Relaxed structures: TiSi

In TiSi, every Ti atom was replaced by Zr or Hf. Each began in the structure of TiSi, and the atoms and the lattice relaxed within its symmetry.

ZrSi (Pnma), held on the lattice of TiSi, relaxed in PBE (VASP):
{"group": "Pnma", "cell": {"a": 6.532, "b": 3.647, "c": 5.006}, "sites": [["Si", "4c", 0.0423, 0.25, 0.6371], ["Zr", "4c", 0.1748, 0.25, 0.126]]}
